Tetragonal RbLi2VO4 from first principles

This crystal was built from KAg2VO4 (I-42m) by replacing Ag by Li, then replacing K by Rb.

Method
We optimised the atoms and lattice with plane-wave r2SCAN in our DFT code, keeping the symmetry. We then ran the hybrid HSE06 (our DFT code) and the hybrid HSE12+SOC (our DFT code) on the result. For comparison we relaxed it with PBEsol (our DFT code).

Computing times, on virtual CPUs of a shared AMD EPYC server
Method | k-points | One run
r2SCAN (our DFT code) | 6×6×6 | 30 s on 1 CPU
PBEsol (our DFT code) | 6×6×6 | 20 s on 1 CPU
MS2 (VASP) | 6×6×6 | not given
LMBJ (VASP) | 6×6×6 | not given
HSE12+SOC (our DFT code) | 4×4×4 | 3 min on 2 CPUs
HSE06 (our DFT code) | 4×4×4 | 50 s on 1 CPU
RPA@r2SCAN (VASP) | n/a | not given
HSE06+BSE (VASP) | 6×6×6 | not given
One run is the wall time to compute the 8-atom cell from scratch, at fixed geometry with those k-points, plus any analysis of its bands, orbitals and charges, which differs between methods. The time of a method with +BSE in its name includes its semilocal bands and screening, but not the run whose gap it borrows. The RPA's time for a cell covers about twenty starts of its program, on the primitive cell and several k-meshes, which count as one run.

HSE12 is a refit of the screened hybrid HSE06, with more exact exchange.

Structure
The crystal is tetragonal (I-42m). Its primitive cell in POSCAR format:
RbLi2VO4
1.0
-2.7079 2.7079 3.6458
2.7079 -2.7079 3.6458
2.7079 2.7079 -3.6458
O Rb V Li
4 1 1 2
Direct
0.5369 0.5369 0.3579
0.4631 0.821 0
0.179 0.179 0.6421
0.821 0.4631 0
0 0 0
0.5 0.5 0
0.75 0.25 0.5
0.25 0.75 0.5

V has 4 O at 1.72 Å.

Properties
Band gap (eV): r2SCAN gives 3.99, HSE06 gives 5.26, PBEsol gives 3.57, HSE12+SOC gives 5.79
Formation energy (eV/atom): r2SCAN gives −2.402, PBEsol gives −2.264
Volume per atom (Å³): r2SCAN gives 13.37, PBEsol gives 13.19
Mean static permittivity: r2SCAN gives 10.9, PBEsol gives 10.6
Bulk modulus (GPa): PBEsol gives 55
Harmonic-mean electron mass (m_e): r2SCAN gives 3.705, PBEsol gives 3.622

In r2SCAN the gap is indirect; the valence edge is mainly O p; the conduction edge is mainly V d. LMBJ in the program VASP disagrees on the harmonic-mean electron mass, giving 5.895 m_e. Excitons were added by the Bethe-Salpeter equation (HSE06+BSE, in VASP), on PBEsol bands moved rigidly to the gap of HSE06. In tests, such excitons' binding energies lay up to 35% above those of published calculations. The ions are held still. In a polar crystal their screening weakens the real binding, at times severalfold if it is well under 1 eV. The equation's k-mesh and limited bands can put its refractive index 5% off, or 10% near the absorption edge. HSE06's gap is often 1 to 3 eV too narrow in a wide-gap crystal, and about 1 eV in a thin film, which puts the excitons too low by as much, and an index up to 15% too high. In HSE06+BSE, the lowest direct exciton's binding energy is 2.51 eV, the lowest bright exciton's energy is 3.48 eV and the mean refractive index at 589 nm is 1.84. The binding energy counts from the smallest direct gap, and that exciton is dark or weak.

Stability
At 0 K, r2SCAN finds no imaginary vibration at the zone centre, though the machine-learned potential PET-MAD-S 1.6 finds it unstable, with imaginary vibration in a supercell of 64 atoms (down to 55i cm⁻¹). The RPA's numerical error is about 5 meV per atom in a crystal with a clear gap and 15 in one without, or at times three times that, so it doesn't resolve smaller differences. In RPA@r2SCAN (VASP), at the r2SCAN geometry, this crystal's formation energy from the elements is −2.338 eV/atom.